Relaxed structures: CdHg3ZnS5

In CdHg3ZnS5, one Hg atom in 9 (site 3 of 3) was replaced by Ga or Ag. All runs used one cell of 30 atoms, in which the atoms and the lattice relaxed.

CdHg3ZnS5 (Cm), relaxed in r2SCAN+D3(BJ):
{"group": "Cm", "cell": {"a": 7.05, "b": 4.07, "c": 17.006, "beta": 97.99}, "sites": [["Cd", "2a", 0.3973, 0, 0.1913], ["Hg", "2a", 0.104, 0.5, 0.8124], ["Hg", "2a", 0.2016, 0, 0.6048], ["Hg", "2a", 0.2993, 0.5, 0.3979], ["S", "2a", 0.0461, 0, 0.1378], ["S", "2a", 0.1544, 0.5, 0.9629], ["S", "2a", 0.2513, 0, 0.7545], ["S", "2a", 0.3491, 0.5, 0.5475], ["S", "2a", 0.4467, 0, 0.3405], ["Zn", "2a", 0.0002, 0, 0.0004]]}

CdHg3ZnS5 (Cm), relaxed in HSE06:
{"group": "Cm", "cell": {"a": 7.114, "b": 4.106, "c": 17.038, "beta": 98.0}, "sites": [["Cd", "2a", 0.3973, 0, 0.1919], ["Hg", "2a", 0.1034, 0.5, 0.8103], ["Hg", "2a", 0.2011, 0, 0.6037], ["Hg", "2a", 0.2992, 0.5, 0.3978], ["S", "2a", 0.0464, 0, 0.1393], ["S", "2a", 0.154, 0.5, 0.9615], ["S", "2a", 0.2515, 0, 0.7544], ["S", "2a", 0.3495, 0.5, 0.5484], ["S", "2a", 0.4474, 0, 0.3423], ["Zn", "2a", 0.0002, 0, 0.0005]]}

Ga substituting for Hg (site 3 of 3) in CdHg3ZnS5 (Cm), 1 in 9, relaxed in r2SCAN:
30
Lattice="6.1482 3.5525 0.0005 6.1456 -3.548 0.0007 2.0468 -1.1821 -16.7929" pbc="T T T"
Zn 2.079 -1.169 -16.77
Zn 6.149 -1.216 -16.77
Zn 10.212 -1.162 -16.769
S 4.099 -2.366 -16.166
S 8.196 -2.367 -16.166
S 6.147 1.185 -15.964
Hg 4.096 -2.362 -13.595
Hg 8.191 -2.364 -13.595
Ga 6.146 1.185 -13.626
S 12.292 -0.209 -12.786
S 4.281 0.109 -12.788
S 8.013 0.108 -12.789
Hg 12.28 -0.076 -10.141
Hg 8.138 0.037 -10.144
Hg 4.161 0.054 -10.143
S 2.097 -1.153 -9.26
S 6.145 -1.237 -9.259
S 10.193 -1.15 -9.22
Hg 2.053 -1.176 -6.708
Hg 6.143 -1.188 -6.707
Hg 10.234 -1.174 -6.645
S 4.096 -2.352 -5.717
S 8.182 -2.369 -5.717
S 6.157 1.18 -5.745
Cd 8.17 -2.378 -3.197
Cd 4.097 -2.337 -3.197
Cd 6.171 1.172 -3.22
S 4.102 0.034 -2.286
S 8.219 -0.011 -2.285
S 12.268 -0.015 -2.285

Ga substituting for Hg (site 3 of 3) in CdHg3ZnS5 (Cm), 1 in 9, relaxed in PBEsol:
30
Lattice="6.0986 3.5242 0.0004 6.0959 -3.5195 0.0009 2.0302 -1.172 -16.6398" pbc="T T T"
Zn 2.054 -1.162 -16.615
Zn 6.099 -1.196 -16.614
Zn 10.138 -1.156 -16.614
S 4.066 -2.346 -16.021
S 8.129 -2.346 -16.021
S 6.097 1.177 -15.829
Hg 4.062 -2.343 -13.479
Hg 8.125 -2.344 -13.478
Ga 6.096 1.178 -13.486
S 12.192 -0.181 -12.655
S 4.225 0.097 -12.656
S 7.968 0.097 -12.657
Hg 12.184 -0.068 -10.048
Hg 4.122 0.046 -10.049
Hg 8.074 0.035 -10.049
S 6.095 -1.224 -9.168
S 2.076 -1.146 -9.168
S 10.114 -1.143 -9.139
Hg 2.037 -1.168 -6.636
Hg 6.095 -1.179 -6.636
Hg 10.153 -1.165 -6.592
S 4.063 -2.337 -5.674
S 8.12 -2.349 -5.673
S 6.106 1.171 -5.699
Cd 8.106 -2.357 -3.172
Cd 4.063 -2.32 -3.173
Cd 6.119 1.164 -3.194
S 4.069 0.032 -2.275
S 8.151 -0.009 -2.275
S 12.171 -0.013 -2.274

Ga substituting for Hg (site 3 of 3) in CdHg3ZnS5 (Cm), 1 in 9, relaxed in r2SCAN+D3(BJ):
30
Lattice="6.1129 3.5327 0.0006 6.11 -3.5275 0.001 2.0345 -1.1747 -16.7152" pbc="T T T"
Zn 2.064 -1.163 -16.687
Zn 6.113 -1.204 -16.686
Zn 10.156 -1.155 -16.686
S 4.076 -2.351 -16.092
S 8.148 -2.352 -16.091
S 6.112 1.179 -15.894
Ga 6.11 1.18 -13.565
Hg 4.071 -2.347 -13.531
Hg 8.143 -2.35 -13.531
S 12.22 -0.204 -12.727
S 4.254 0.109 -12.728
S 7.968 0.108 -12.729
Hg 12.207 -0.076 -10.103
Hg 8.093 0.035 -10.105
Hg 4.137 0.056 -10.103
S 6.109 -1.231 -9.219
S 2.085 -1.146 -9.219
S 10.133 -1.142 -9.172
Hg 2.042 -1.169 -6.683
Hg 6.108 -1.182 -6.683
Hg 10.176 -1.167 -6.612
S 8.134 -2.357 -5.687
S 4.072 -2.337 -5.688
S 6.124 1.172 -5.717
Cd 8.12 -2.365 -3.18
Cd 4.073 -2.32 -3.181
Cd 6.138 1.164 -3.206
S 4.079 0.037 -2.271
S 8.173 -0.011 -2.27
S 12.195 -0.016 -2.27

Ga substituting for Hg (site 3 of 3) in CdHg3ZnS5 (Cm), 1 in 9, relaxed in HSE06:
30
Lattice="6.1648 3.5582 0 6.1657 -3.5598 -0.0001 2.0554 -1.1868 -16.7823" pbc="T T T"
Zn 2.086 -1.171 -16.764
Zn 6.167 -1.222 -16.764
Zn 10.242 -1.169 -16.764
S 4.111 -2.372 -16.143
S 8.22 -2.375 -16.143
S 6.164 1.186 -15.943
Hg 4.111 -2.373 -13.574
Hg 8.221 -2.374 -13.575
Ga 6.165 1.185 -13.598
S 12.33 -0.205 -12.771
S 4.286 0.102 -12.771
S 8.044 0.101 -12.773
Hg 12.326 -0.063 -10.117
Hg 4.161 0.034 -10.116
Hg 8.176 0.025 -10.118
S 2.093 -1.164 -9.251
S 6.165 -1.231 -9.251
S 10.237 -1.165 -9.232
Hg 2.063 -1.184 -6.689
Hg 6.167 -1.195 -6.689
Hg 10.271 -1.185 -6.657
S 6.172 1.182 -5.758
S 4.111 -2.366 -5.736
S 8.215 -2.378 -5.736
Cd 4.111 -2.351 -3.21
Cd 8.201 -2.385 -3.21
Cd 6.185 1.174 -3.229
S 4.113 0.027 -2.305
S 8.239 -0.012 -2.305
S 12.308 -0.018 -2.305

Ag substituting for Hg (site 3 of 3) in CdHg3ZnS5 (Cm), 1 in 9, relaxed in r2SCAN:
30
Lattice="6.1107 3.5288 -0.0014 6.1101 -3.5276 -0.0028 2.0424 -1.1792 -16.8926" pbc="T T T"
Zn 10.222 -1.197 -16.873
Zn 6.117 -1.142 -16.872
Zn 8.122 2.331 -16.872
S 4.08 -2.355 -16.243
S 8.153 -2.355 -16.245
S 6.117 1.173 -16.241
Hg 4.076 -2.354 -13.692
Hg 8.15 -2.353 -13.693
Ag 6.111 1.176 -13.723
S 4.116 0.021 -12.772
S 8.109 0.023 -12.775
S 12.224 -0.046 -12.775
Hg 6.116 -3.504 -10.277
Hg 4.056 -0.017 -10.276
Hg 8.168 -0.011 -10.279
S 6.114 -1.165 -9.257
S 10.197 -1.183 -9.268
S 8.14 2.345 -9.257
Hg 2.04 -1.178 -6.727
Hg 6.114 -1.178 -6.728
Hg 10.187 -1.177 -6.744
S 8.153 -2.352 -5.755
S 6.112 1.176 -5.752
S 10.188 1.172 -5.755
Cd 8.155 -2.347 -3.216
Cd 6.104 1.18 -3.214
Cd 10.184 1.168 -3.216
S 6.118 -3.524 -2.32
S 4.074 -0.008 -2.319
S 8.141 0.004 -2.32

Ag substituting for Hg (site 3 of 3) in CdHg3ZnS5 (Cm), 1 in 9, relaxed in PBEsol:
30
Lattice="6.066 3.5034 -0.0014 6.065 -3.5016 -0.0028 2.0274 -1.1705 -16.6997" pbc="T T T"
Zn 10.143 -1.186 -16.669
Zn 6.072 -1.139 -16.668
Zn 8.067 2.316 -16.668
S 4.05 -2.338 -16.052
S 8.094 -2.338 -16.054
S 6.073 1.164 -16.045
Ag 6.067 1.168 -13.571
Hg 4.046 -2.336 -13.515
Hg 8.09 -2.335 -13.516
S 12.135 -0.061 -12.639
S 4.1 0.029 -12.636
S 8.037 0.03 -12.639
Hg 6.069 -3.483 -10.158
Hg 4.03 -0.012 -10.156
Hg 8.103 -0.008 -10.159
S 6.068 -1.159 -9.16
S 10.119 -1.172 -9.168
S 8.083 2.33 -9.16
Hg 2.025 -1.169 -6.651
Hg 6.069 -1.169 -6.652
Hg 10.112 -1.168 -6.664
S 8.093 -2.335 -5.697
S 6.068 1.167 -5.696
S 10.113 1.165 -5.697
Cd 8.094 -2.331 -3.181
Cd 6.06 1.172 -3.181
Cd 10.11 1.161 -3.181
S 6.072 -3.499 -2.298
S 4.045 -0.007 -2.297
S 8.082 0.004 -2.298

Ag substituting for Hg (site 3 of 3) in CdHg3ZnS5 (Cm), 1 in 9, relaxed in r2SCAN+D3(BJ):
30
Lattice="6.0727 3.5068 -0.0015 6.0721 -3.5057 -0.003 2.0301 -1.1721 -16.8309" pbc="T T T"
Zn 10.159 -1.19 -16.807
Zn 6.081 -1.139 -16.806
Zn 8.075 2.316 -16.806
S 4.057 -2.342 -16.185
S 8.105 -2.342 -16.186
S 6.081 1.164 -16.185
Ag 6.072 1.169 -13.687
Hg 4.051 -2.339 -13.646
Hg 8.1 -2.338 -13.648
S 4.094 0.022 -12.726
S 8.055 0.024 -12.73
S 12.149 -0.049 -12.729
Hg 6.077 -3.478 -10.245
Hg 4.026 -0.018 -10.244
Hg 8.115 -0.01 -10.248
S 6.074 -1.155 -9.22
S 10.133 -1.175 -9.234
S 8.086 2.331 -9.22
Hg 2.028 -1.171 -6.704
Hg 6.076 -1.171 -6.705
Hg 10.124 -1.17 -6.726
S 8.104 -2.337 -5.728
S 6.073 1.169 -5.727
S 10.125 1.163 -5.728
Cd 8.107 -2.333 -3.204
Cd 6.066 1.173 -3.203
Cd 10.123 1.159 -3.204
S 6.083 -3.502 -2.306
S 4.051 -0.01 -2.304
S 8.091 0.004 -2.306

Ag substituting for Hg (site 3 of 3) in CdHg3ZnS5 (Cm), 1 in 9, relaxed in HSE06:
30
Lattice="6.1311 3.5397 0.0003 6.1311 -3.5398 0.0007 2.0423 -1.1791 -16.8675" pbc="T T T"
Zn 10.253 -1.2 -16.849
Zn 6.129 -1.137 -16.849
Zn 8.136 2.34 -16.849
S 4.085 -2.359 -16.204
S 8.172 -2.358 -16.204
S 6.129 1.181 -16.2
Hg 4.086 -2.36 -13.658
Hg 8.174 -2.359 -13.657
Ag 6.13 1.181 -13.652
S 4.108 0.013 -12.74
S 8.151 0.013 -12.739
S 12.261 -0.024 -12.739
Hg 6.132 -3.521 -10.234
Hg 4.072 -0.01 -10.234
Hg 8.189 -0.008 -10.234
S 6.13 -1.17 -9.254
S 10.226 -1.184 -9.257
S 8.166 2.355 -9.254
Hg 2.044 -1.18 -6.712
Hg 6.132 -1.18 -6.711
Hg 10.219 -1.18 -6.716
S 8.176 -2.359 -5.773
S 6.13 1.18 -5.772
S 10.219 1.179 -5.773
Cd 8.18 -2.357 -3.222
Cd 6.125 1.183 -3.221
Cd 10.218 1.174 -3.222
S 6.136 -3.536 -2.34
S 4.087 -0.006 -2.34
S 8.169 0.003 -2.34
